Hexagonal La2Ag6AlGa3 from first principles

La2Ag6AlGa3 was derived from SrAg3Ga2 (P6/mmm) by replacing 25% of the Ga by Al in an ordered pattern, then replacing Sr by La.

How was it computed?
Structure relaxed by PBEsol in our DFT code. Also run on that structure: r2SCAN+SOC (VASP). Relaxed separately: the hybrid HSE06 (our DFT code) and the machine-learned potential PET-OMat-S.

Computing times, on virtual CPUs of a shared AMD EPYC server
Method | k-points | One run
PBEsol (our DFT code) | 7×7×4 | 41 s on 1 CPU
r2SCAN (our DFT code) | 7×7×4 | 89 s on 1 CPU
r2SCAN+SOC (VASP) | 7×7×4 | not given
HSE06 (our DFT code) | 7×7×4 | 3 min on 12 CPUs
PET-OMat-S | n/a | 1.1 s on 1 CPU
One run is the wall time to compute the 12-atom cell from scratch, at fixed geometry with those k-points, plus any analysis of its bands, orbitals and charges, which differs between methods.

HSE06 tends to make a metal's bands too wide and its moments too large, so a GGA is often nearer to measurement. The density of states is a broadened average over interpolated bands, and can be 20% or more from the value at the Fermi level itself.

Where are the atoms?
data_La2Ag6AlGa3
_symmetry_space_group_name_H-M 'P-6m2'
_symmetry_Int_Tables_number 187
_cell_length_a 5.684
_cell_length_b 5.684
_cell_length_c 8.464
_cell_angle_alpha 90
_cell_angle_beta 90
_cell_angle_gamma 120
loop_
_atom_site_label
_atom_site_fract_x
_atom_site_fract_y
_atom_site_fract_z
Al1 0.3333 0.6667 0
Ga1 0.3333 0.6667 0.5
Ga2 0.6667 0.3333 0
Ga3 0.6667 0.3333 0.5
La1 0 0 0
La2 0 0 0.5
Ag1 0.0007 0.5004 0.2489

What does the calculation predict?
Formation energy (eV/atom): PBEsol gives −0.292, HSE06 gives −0.289, PET-OMat-S gives −0.281
Volume per atom (Å³): PBEsol gives 19.73, HSE06 gives 20.60, PET-OMat-S gives 20.79
Bulk modulus (GPa): PBEsol gives 90, PET-OMat-S gives 71
Density of states within 0.4 eV of E_F (states/eV per atom): PBEsol gives 0.58, HSE06 gives 0.46, r2SCAN+SOC gives 0.53
Shear modulus (GPa): PBEsol gives 30, PET-OMat-S gives 27
Debye temperature from elasticity (K): PBEsol gives 238, PET-OMat-S gives 225

It has no band gap in PBEsol. It has none in HSE06 either.

What is known of its stability?
At 0 K, PBEsol finds no imaginary vibration at the zone centre.